Relaxed structures: LaCoSi3

In LaCoSi3, a fraction x of the Co atoms was replaced by Rh. Every composition used one cell of 10 atoms with 2 of these sites, and the atoms and the lattice relaxed.

LaCoSi3 (Fmm2), relaxed in PBEsol:
{"group": "Fmm2", "cell": {"a": 5.846, "b": 5.849, "c": 9.573}, "sites": [["Co", "4a", 0, 0, 0.3432], ["La", "4a", 0, 0, 0.9999], ["Si", "4a", 0, 0, 0.5791], ["Si", "8b", 0.25, 0.25, 0.2439]]}

LaCoSi3 (Fmm2), relaxed in HISS:
{"group": "Fmm2", "cell": {"a": 5.833, "b": 5.845, "c": 9.556}, "sites": [["Co", "4a", 0, 0, 0.3418], ["La", "4a", 0, 0, 0.0006], ["Si", "4a", 0, 0, 0.5779], ["Si", "8b", 0.25, 0.25, 0.2448]]}

La2CoRhSi6 (Amm2), relaxed in PBEsol:
{"group": "Amm2", "cell": {"a": 5.927, "b": 5.921, "c": 9.679}, "sites": [["Co", "2b", 0.5, 0, 0.1558], ["La", "2a", 0, 0, 0.9979], ["La", "2b", 0.5, 0, 0.5026], ["Rh", "2a", 0, 0, 0.6554], ["Si", "2a", 0, 0, 0.4114], ["Si", "2b", 0.5, 0, 0.9213], ["Si", "8f", 0.259, 0.2423, 0.2589]]}

La2CoRhSi6 (Amm2), relaxed in r2SCAN+rVV10:
{"group": "Amm2", "cell": {"a": 5.956, "b": 5.952, "c": 9.726}, "sites": [["Co", "2b", 0.5, 0, 0.1558], ["La", "2a", 0, 0, 0.9976], ["La", "2b", 0.5, 0, 0.5033], ["Rh", "2a", 0, 0, 0.6557], ["Si", "2a", 0, 0, 0.411], ["Si", "2b", 0.5, 0, 0.9205], ["Si", "8f", 0.2588, 0.2411, 0.2591]]}

La2CoRhSi6 (Amm2), relaxed in HISS:
{"group": "Amm2", "cell": {"a": 5.915, "b": 5.918, "c": 9.688}, "sites": [["Co", "2b", 0.5, 0, 0.1574], ["La", "2a", 0, 0, 0.9969], ["La", "2b", 0.5, 0, 0.5023], ["Rh", "2a", 0, 0, 0.6562], ["Si", "2a", 0, 0, 0.4119], ["Si", "2b", 0.5, 0, 0.9229], ["Si", "8f", 0.2601, 0.2419, 0.2582]]}

La2CoRhSi6 (Amm2), relaxed in HSE06:
{"group": "Amm2", "cell": {"a": 5.938, "b": 5.939, "c": 9.715}, "sites": [["Co", "2b", 0.5, 0, 0.1572], ["La", "2a", 0, 0, 0.9969], ["La", "2b", 0.5, 0, 0.5021], ["Rh", "2a", 0, 0, 0.656], ["Si", "2a", 0, 0, 0.4122], ["Si", "2b", 0.5, 0, 0.9228], ["Si", "8f", 0.2594, 0.2422, 0.2582]]}

LaRhSi3 (Fmm2), relaxed in r2SCAN:
{"group": "Fmm2", "cell": {"a": 6.037, "b": 6.043, "c": 9.872}, "sites": [["La", "4a", 0, 0, 0.9995], ["Rh", "4a", 0, 0, 0.6547], ["Si", "4a", 0, 0, 0.4119], ["Si", "8b", 0.25, 0.25, 0.262]]}

LaRhSi3 (Fmm2), relaxed in PBEsol:
{"group": "Fmm2", "cell": {"a": 5.99, "b": 5.997, "c": 9.799}, "sites": [["La", "4a", 0, 0, 0.9996], ["Rh", "4a", 0, 0, 0.6541], ["Si", "4a", 0, 0, 0.4123], ["Si", "8b", 0.25, 0.25, 0.262]]}

LaRhSi3 (Fmm2), relaxed in r2SCAN+rVV10:
{"group": "Fmm2", "cell": {"a": 6.022, "b": 6.028, "c": 9.845}, "sites": [["La", "4a", 0, 0, 0.9999], ["Rh", "4a", 0, 0, 0.6544], ["Si", "4a", 0, 0, 0.4117], ["Si", "8b", 0.25, 0.25, 0.262]]}

LaRhSi3 (Fmm2), relaxed in HISS:
{"group": "Fmm2", "cell": {"a": 5.988, "b": 5.993, "c": 9.828}, "sites": [["La", "4a", 0, 0, 0.9987], ["Rh", "4a", 0, 0, 0.6551], ["Si", "4a", 0, 0, 0.4131], ["Si", "8b", 0.25, 0.25, 0.2616]]}
